Relaxed structures: Rh6PbGe

Biaxial strain was applied to Rh6PbGe in the (0001) plane. Positive strain is tensile. The atoms and the rest of the lattice relaxed, so that the only stress is the imposed one.

Rh6PbGe (P-6m2), -1.2% biaxial strain in the (0001) plane, relaxed in PBE (Quantum ESPRESSO):
{"group": "P-6m2", "cell": {"a": 5.561, "c": 4.496}, "sites": [["Ge", "1e", "2/3", "1/3", 0], ["Pb", "1d", "1/3", "2/3", 0.5], ["Rh", "3j", 0.1605, 0.321, 0], ["Rh", "3k", 0.3339, 0.1669, 0.5]]}

Rh6PbGe (P-6m2), +1.2% biaxial strain in the (0001) plane, relaxed in PBE (Quantum ESPRESSO):
{"group": "P-6m2", "cell": {"a": 5.696, "c": 4.411}, "sites": [["Ge", "1e", "2/3", "1/3", 0], ["Pb", "1d", "1/3", "2/3", 0.5], ["Rh", "3j", 0.1585, 0.317, 0], ["Rh", "3k", 0.336, 0.168, 0.5]]}

Rh6PbGe (P-6m2), +2.4% biaxial strain in the (0001) plane, relaxed in PBE (Quantum ESPRESSO):
{"group": "P-6m2", "cell": {"a": 5.763, "c": 4.367}, "sites": [["Ge", "1e", "2/3", "1/3", 0], ["Pb", "1d", "1/3", "2/3", 0.5], ["Rh", "3j", 0.1571, 0.3143, 0], ["Rh", "3k", 0.338, 0.169, 0.5]]}

Rh6PbGe (P-6m2), +2.4% biaxial strain in the (0001) plane, other dimensions held, relaxed in PBE (Quantum ESPRESSO):
{"group": "P-6m2", "cell": {"a": 5.763, "c": 4.454}, "sites": [["Ge", "1e", "2/3", "1/3", 0], ["Pb", "1d", "1/3", "2/3", 0.5], ["Rh", "3j", 0.1575, 0.3149, 0], ["Rh", "3k", 0.3359, 0.168, 0.5]]}
